Relaxed structures: MgCdS2

Films of MgCdS2 with (010) faces were cut to different thicknesses. Each has the bulk's composition, and bare surfaces. The in-plane lattice was held at the bulk's, and all atoms relaxed.

MgCdS2 (Pmmn), relaxed in HSE06:
{"group": "Pmmn", "origin": 2, "cell": {"a": 3.77, "b": 5.325, "c": 7.564}, "sites": [["Cd", "2a", 0.25, 0.25, 0.372], ["Mg", "2a", 0.25, 0.25, 0.8784], ["S", "2b", 0.25, 0.75, 0.3646], ["S", "2b", 0.25, 0.75, 0.8854]]}

The (010) surface of MgCdS2 (Pmmn), 7.9 Å film, relaxed in HSE06:
12
Lattice="7.5675 0 0 0 3.7688 0 0 0 18.2897" pbc="T T F"
S 4.79 1.884 6.433
Cd 2.818 0 6.527
S 0.881 1.884 6.451
Mg 6.636 0 6.651
S 2.752 0 9.145
S 6.717 0 9.145
Mg 0.951 1.884 9.145
Cd 4.726 1.884 9.145
Mg 6.636 0 11.638
Cd 2.818 0 11.762
S 0.881 1.884 11.839
S 4.79 1.884 11.857

The (010) surface of MgCdS2 (Pmmn), 7.9 Å film, relaxed in PBEsol:
12
Lattice="7.5096 0 0 0 3.7518 0 0 0 18.2897" pbc="T T F"
S 4.737 1.876 6.447
Cd 2.795 0 6.549
S 0.885 1.876 6.462
Mg 6.58 0 6.653
S 2.748 0 9.145
S 6.66 0 9.145
Mg 0.951 1.876 9.145
Cd 4.696 1.876 9.145
Mg 6.58 0 11.637
Cd 2.795 0 11.741
S 0.885 1.876 11.827
S 4.737 1.876 11.843

The (010) surface of MgCdS2 (Pmmn), 7.9 Å film, relaxed in r2SCAN:
12
Lattice="7.5727 0 0 0 3.7742 0 0 0 18.2897" pbc="T T F"
S 0.883 1.887 6.448
S 4.792 1.887 6.424
Cd 2.823 0 6.524
Mg 6.641 0 6.644
S 2.756 0 9.145
S 6.717 0 9.145
Mg 0.951 1.887 9.145
Cd 4.726 1.887 9.145
Mg 6.641 0 11.646
Cd 2.823 0 11.766
S 0.883 1.887 11.841
S 4.792 1.887 11.866

The (010) surface of MgCdS2 (Pmmn), 10.6 Å film, relaxed in HSE06:
16
Lattice="7.5675 0 0 0 3.7688 0 0 0 20.9345" pbc="T T F"
S 0.881 1.884 6.443
S 4.789 1.884 6.381
Cd 2.816 0 6.556
Mg 6.638 0 6.677
Cd 4.733 1.884 9.042
Mg 0.939 1.884 9.077
S 2.757 0 9.185
S 6.705 0 9.174
S 4.811 1.884 11.75
S 0.863 1.884 11.76
Cd 2.835 0 11.893
Mg 6.629 0 11.858
Mg 0.929 1.884 14.257
Cd 4.752 1.884 14.379
S 6.687 0 14.492
S 2.779 0 14.554

The (010) surface of MgCdS2 (Pmmn), 10.6 Å film, relaxed in PBEsol:
16
Lattice="7.5096 0 0 0 3.7518 0 0 0 20.9345" pbc="T T F"
S 4.734 1.876 6.399
S 0.882 1.876 6.462
Cd 2.79 0 6.594
Mg 6.579 0 6.691
Cd 4.697 1.876 9.045
Mg 0.938 1.876 9.086
S 2.751 0 9.203
S 6.644 0 9.187
S 0.866 1.876 11.747
S 4.758 1.876 11.732
Mg 6.572 0 11.848
Cd 2.813 0 11.89
Mg 0.931 1.876 14.244
Cd 4.72 1.876 14.341
S 2.776 0 14.535
S 6.627 0 14.473

The (010) surface of MgCdS2 (Pmmn), 10.6 Å film, relaxed in r2SCAN:
16
Lattice="7.5727 0 0 0 3.7742 0 0 0 20.9345" pbc="T T F"
S 0.884 1.887 6.44
S 4.791 1.887 6.375
Cd 2.821 0 6.551
Mg 6.644 0 6.666
Cd 4.733 1.887 9.045
Mg 0.939 1.887 9.083
S 2.76 0 9.184
S 6.707 0 9.169
S 0.866 1.887 11.765
S 4.813 1.887 11.751
Cd 2.84 0 11.89
Mg 6.634 0 11.852
Mg 0.928 1.887 14.268
Cd 4.751 1.887 14.384
S 6.689 0 14.494
S 2.781 0 14.559

The (010) surface of MgCdS2 (Pmmn), 13.2 Å film, relaxed in HSE06:
20
Lattice="7.5675 0 0 0 3.7688 0 0 0 23.5793" pbc="T T F"
S 0.88 1.884 6.441
S 4.79 1.884 6.383
Cd 2.817 0 6.525
Mg 6.639 0 6.662
S 2.758 0 9.147
Mg 0.937 1.884 9.1
Cd 4.737 1.884 9.062
S 6.703 0 9.16
Cd 2.827 0 11.79
Mg 6.64 0 11.79
S 0.867 1.884 11.79
S 4.809 1.884 11.79
S 2.758 0 14.432
S 6.703 0 14.419
Mg 0.937 1.884 14.479
Cd 4.737 1.884 14.518
Mg 6.639 0 16.917
Cd 2.817 0 17.054
S 0.88 1.884 17.138
S 4.79 1.884 17.196

The (010) surface of MgCdS2 (Pmmn), 13.2 Å film, relaxed in PBEsol:
20
Lattice="7.5096 0 0 0 3.7518 0 0 0 23.5793" pbc="T T F"
S 4.736 1.876 6.413
S 0.884 1.876 6.47
Cd 2.793 0 6.568
Mg 6.581 0 6.683
Mg 0.938 1.876 9.119
Cd 4.703 1.876 9.078
S 2.754 0 9.17
S 6.645 0 9.18
Cd 2.808 0 11.79
Mg 6.582 0 11.79
S 0.871 1.876 11.79
S 4.757 1.876 11.79
S 2.754 0 14.41
S 6.645 0 14.4
Mg 0.938 1.876 14.461
Cd 4.703 1.876 14.501
Mg 6.581 0 16.897
Cd 2.793 0 17.011
S 0.884 1.876 17.109
S 4.736 1.876 17.166

The (010) surface of MgCdS2 (Pmmn), 13.2 Å film, relaxed in r2SCAN:
20
Lattice="7.5727 0 0 0 3.7742 0 0 0 23.5793" pbc="T T F"
S 0.883 1.887 6.436
S 4.792 1.887 6.375
Cd 2.822 0 6.52
Mg 6.644 0 6.65
S 2.761 0 9.147
Mg 0.937 1.887 9.1
Cd 4.737 1.887 9.062
S 6.705 0 9.155
Cd 2.832 0 11.79
Mg 6.645 0 11.79
S 0.869 1.887 11.79
S 4.812 1.887 11.79
S 2.761 0 14.433
S 6.705 0 14.424
Mg 0.937 1.887 14.479
Cd 4.737 1.887 14.517
Mg 6.644 0 16.929
Cd 2.822 0 17.06
S 0.883 1.887 17.144
S 4.792 1.887 17.204

The (010) surface of MgCdS2 (Pmmn), 15.9 Å film, relaxed in HSE06:
24
Lattice="7.5675 0 0 0 3.7688 0 0 0 26.2242" pbc="T T F"
S 0.88 1.884 6.432
S 4.789 1.884 6.37
Cd 2.815 0 6.525
Mg 6.64 0 6.659
Cd 4.736 1.884 9.038
S 2.757 0 9.149
Mg 0.936 1.884 9.085
S 6.704 0 9.158
Cd 2.822 0 11.81
Mg 6.642 0 11.814
S 0.868 1.884 11.777
S 4.808 1.884 11.754
S 6.699 0 14.447
Mg 0.925 1.884 14.41
Cd 4.746 1.884 14.414
S 2.76 0 14.47
Mg 6.631 0 17.139
S 0.863 1.884 17.066
S 4.811 1.884 17.076
Cd 2.832 0 17.186
Mg 0.927 1.884 19.565
Cd 4.752 1.884 19.7
S 6.688 0 19.792
S 2.778 0 19.854

The (010) surface of MgCdS2 (Pmmn), 15.9 Å film, relaxed in PBEsol:
24
Lattice="7.5096 0 0 0 3.7518 0 0 0 26.2242" pbc="T T F"
S 4.734 1.876 6.407
S 0.881 1.876 6.471
Cd 2.789 0 6.578
Mg 6.58 0 6.69
Mg 0.935 1.876 9.113
Cd 4.699 1.876 9.061
S 2.751 0 9.182
S 6.643 0 9.188
Cd 2.801 0 11.824
Mg 6.582 0 11.822
S 0.87 1.876 11.783
S 4.755 1.876 11.76
S 6.639 0 14.441
Mg 0.927 1.876 14.402
Cd 4.709 1.876 14.4
S 2.755 0 14.465
S 0.867 1.876 17.036
S 4.759 1.876 17.042
Mg 6.575 0 17.111
Cd 2.81 0 17.164
Mg 0.93 1.876 19.534
Cd 4.721 1.876 19.646
S 2.776 0 19.817
S 6.629 0 19.754

The (010) surface of MgCdS2 (Pmmn), 15.9 Å film, relaxed in r2SCAN:
24
Lattice="7.5727 0 0 0 3.7742 0 0 0 26.2242" pbc="T T F"
S 0.882 1.887 6.425
S 4.792 1.887 6.361
Cd 2.82 0 6.518
Mg 6.645 0 6.646
Cd 4.735 1.887 9.038
S 2.759 0 9.146
Mg 0.936 1.887 9.085
S 6.706 0 9.151
Cd 2.828 0 11.808
Mg 6.648 0 11.811
S 0.871 1.887 11.777
S 4.811 1.887 11.754
S 6.702 0 14.447
Mg 0.925 1.887 14.414
Cd 4.745 1.887 14.416
S 2.762 0 14.47
Mg 6.637 0 17.139
S 0.867 1.887 17.073
S 4.814 1.887 17.078
Cd 2.838 0 17.186
Mg 0.928 1.887 19.578
Cd 4.753 1.887 19.707
S 6.691 0 19.799
S 2.781 0 19.863
